Relaxed structures: NbWS2Se2

In NbWS2Se2, one Nb atom in 4 was replaced by Fe, In or Sb. All runs used one cell of 24 atoms, in which the atoms and the lattice relaxed.

Fe substituting for Nb in NbWS2Se2 (P3m1), 1 in 4, relaxed in PBE+D3(BJ) (VASP):
{"group": "P3m1", "cell": {"a": 6.499, "c": 12.325}, "sites": [["Fe", "1a", 0, 0, 0.7402], ["Nb", "3d", 0.0022, 0.5011, 0.7374], ["S", "1a", 0, 0, 0.3847], ["S", "1b", "1/3", "2/3", 0.6111], ["S", "3d", 0.0006, 0.5003, 0.3846], ["S", "3d", 0.3151, 0.1576, 0.6189], ["Se", "1a", 0, 0, 0.1227], ["Se", "1b", "1/3", "2/3", 0.881], ["Se", "3d", 0.3184, 0.1592, 0.8757], ["Se", "3d", 0.5004, 0.0007, 0.1221], ["W", "1b", "1/3", "2/3", 0.2606], ["W", "3d", 0.3332, 0.1666, 0.2613]]}

In substituting for Nb in NbWS2Se2 (P3m1), 1 in 4, relaxed in PBE+D3(BJ) (VASP):
{"group": "P3m1", "cell": {"a": 6.619, "c": 12.442}, "sites": [["In", "1a", 0, 0, 0.7471], ["Nb", "3d", 0.5065, 0.013, 0.7344], ["S", "1a", 0, 0, 0.3818], ["S", "1b", "1/3", "2/3", 0.6144], ["S", "3d", 0.3405, 0.1702, 0.6093], ["S", "3d", 0.5001, 0.0002, 0.3822], ["Se", "1a", 0, 0, 0.1252], ["Se", "1b", "1/3", "2/3", 0.8711], ["Se", "3d", 0.0009, 0.5005, 0.1256], ["Se", "3d", 0.3561, 0.1781, 0.8867], ["W", "1b", "1/3", "2/3", 0.2617], ["W", "3d", 0.3334, 0.1667, 0.2612]]}

Sb substituting for Nb in NbWS2Se2 (P3m1), 1 in 4, relaxed in PBE+D3(BJ) (VASP):
{"group": "P3m1", "cell": {"a": 6.645, "c": 12.418}, "sites": [["Nb", "3d", 0.5041, 0.0082, 0.7397], ["S", "1a", 0, 0, 0.382], ["S", "1b", "1/3", "2/3", 0.6183], ["S", "3d", 0.0005, 0.5003, 0.3818], ["S", "3d", 0.3577, 0.1789, 0.6084], ["Sb", "1a", 0, 0, 0.7308], ["Se", "1a", 0, 0, 0.1255], ["Se", "1b", "1/3", "2/3", 0.8771], ["Se", "3d", 0.0003, 0.5001, 0.1255], ["Se", "3d", 0.354, 0.177, 0.8851], ["W", "1b", "1/3", "2/3", 0.2611], ["W", "3d", 0.3334, 0.1667, 0.2613]]}
